Relaxed structures: FeAlF6

One point defect at a time was put into FeAlF6: Fe-on-Al antisite; Al-on-Fe antisite. The perfect cell has 48 atoms. Its lattice was held, and the atoms relaxed.

FeAlF6 (P-31c), spin-polarized, relaxed in HSE06:
{"group": "P-31c", "cell": {"a": 4.862, "c": 8.856}, "sites": [["Al", "2b", 0, 0, 0], ["F", "12i", 0.0447, 0.3239, 0.6183], ["Fe", "2d", "1/3", "2/3", 0.75]]}

A neutral Fe-on-Al antisite in FeAlF6 (P-31c), 48-atom cell, spin-polarized, relaxed in HSE06:
{"group": "R-3", "cell": {"a": 8.421, "c": 26.567}, "sites": [["Al", "3b", 0, 0, 0.5], ["Al", "6c", 0, 0, 0.1655], ["Al", "6c", 0, 0, 0.3334], ["F", "18f", 0.0765, 0.1998, 0.7948], ["F", "18f", 0.0774, 0.8762, 0.627], ["F", "18f", 0.0781, 0.2023, 0.1267], ["F", "18f", 0.0821, 0.881, 0.2937], ["F", "18f", 0.0828, 0.2014, 0.4607], ["F", "18f", 0.0933, 0.8775, 0.9582], ["Fe", "3a", 0, 0, 0], ["Fe", "18f", 0.0012, 0.6625, 0.916]]}

A neutral Fe-on-Al antisite in FeAlF6 (P-31c), 48-atom cell, spin-polarized, relaxed in PBEsol:
{"group": "R-3", "cell": {"a": 8.387, "c": 26.541}, "sites": [["Al", "3b", 0, 0, 0.5], ["Al", "6c", 0, 0, 0.1654], ["Al", "6c", 0, 0, 0.3334], ["F", "18f", 0.0806, 0.8787, 0.7947], ["F", "18f", 0.0813, 0.2033, 0.627], ["F", "18f", 0.0822, 0.878, 0.1265], ["F", "18f", 0.0857, 0.2031, 0.2937], ["F", "18f", 0.0869, 0.8834, 0.4606], ["F", "18f", 0.0979, 0.2178, 0.9581], ["Fe", "3a", 0, 0, 0], ["Fe", "18f", 0.001, 0.3384, 0.9161]]}

A neutral Fe-on-Al antisite in FeAlF6 (P-31c), 48-atom cell, spin-polarized, relaxed in r2SCAN:
{"group": "R-3", "cell": {"a": 8.312, "c": 26.485}, "sites": [["Al", "3b", 0, 0, 0.5], ["Al", "6c", 0, 0, 0.1655], ["Al", "6c", 0, 0, 0.3334], ["F", "18f", 0.0838, 0.2029, 0.7946], ["F", "18f", 0.0843, 0.8801, 0.6269], ["F", "18f", 0.0851, 0.2052, 0.1265], ["F", "18f", 0.0885, 0.8845, 0.2937], ["F", "18f", 0.09, 0.2043, 0.4606], ["F", "18f", 0.1008, 0.882, 0.9579], ["Fe", "3a", 0, 0, 0], ["Fe", "18f", 0.001, 0.6626, 0.916]]}

A neutral Al-on-Fe antisite in FeAlF6 (P-31c), 48-atom cell, spin-polarized, relaxed in HSE06:
{"group": "R32", "cell": {"a": 8.421, "c": 26.567}, "sites": [["Al", "3b", 0, 0, 0.5], ["Al", "18f", 0.0001, 0.6721, 0.5824], ["F", "18f", 0.0715, 0.8615, 0.8762], ["F", "18f", 0.0724, 0.8738, 0.5418], ["F", "18f", 0.0733, 0.5437, 0.3774], ["F", "18f", 0.0743, 0.5392, 0.7121], ["F", "18f", 0.0803, 0.5445, 0.0438], ["F", "18f", 0.0812, 0.87, 0.2111], ["Fe", "6c", 0, 0, 0.1674], ["Fe", "9d", 0, 0.333, 0]]}

A neutral Al-on-Fe antisite in FeAlF6 (P-31c), 48-atom cell, spin-polarized, relaxed in PBEsol:
{"group": "R32", "cell": {"a": 8.387, "c": 26.541}, "sites": [["Al", "3a", 0, 0, 0], ["Al", "18f", 0.0003, 0.6723, 0.0824], ["F", "18f", 0.0758, 0.8636, 0.3761], ["F", "18f", 0.0764, 0.8756, 0.0417], ["F", "18f", 0.0772, 0.5457, 0.8772], ["F", "18f", 0.0787, 0.5413, 0.212], ["F", "18f", 0.0845, 0.5467, 0.5436], ["F", "18f", 0.0855, 0.8722, 0.711], ["Fe", "6c", 0, 0, 0.3326], ["Fe", "9e", 0, 0.333, 0.5]]}

A neutral Al-on-Fe antisite in FeAlF6 (P-31c), 48-atom cell, spin-polarized, relaxed in r2SCAN:
{"group": "R32", "cell": {"a": 8.312, "c": 26.485}, "sites": [["Al", "3b", 0, 0, 0.5], ["Al", "18f", 0.0001, 0.6723, 0.5824], ["F", "18f", 0.0788, 0.8645, 0.876], ["F", "18f", 0.0789, 0.8766, 0.5415], ["F", "18f", 0.0806, 0.5481, 0.3772], ["F", "18f", 0.0818, 0.5433, 0.712], ["F", "18f", 0.0877, 0.5487, 0.0436], ["F", "18f", 0.0888, 0.8734, 0.211], ["Fe", "6c", 0, 0, 0.1674], ["Fe", "9d", 0, 0.333, 0]]}
